Relaxed structures: GaSb

The crystal structure of GaSb was changed from zinc blende to wurtzite, I-4m2 or Immm. The composition was held, and the atoms and the lattice relaxed within each structure's symmetry.

GaSb (Immm), unstable to distortion according to a learned potential, relaxed in PBE (VASP):
{"group": "Immm", "cell": {"a": 3.161, "b": 5.268, "c": 5.767}, "sites": [["Ga", "2a", 0, 0, 0], ["Sb", "2c", 0, 0, 0.5]]}
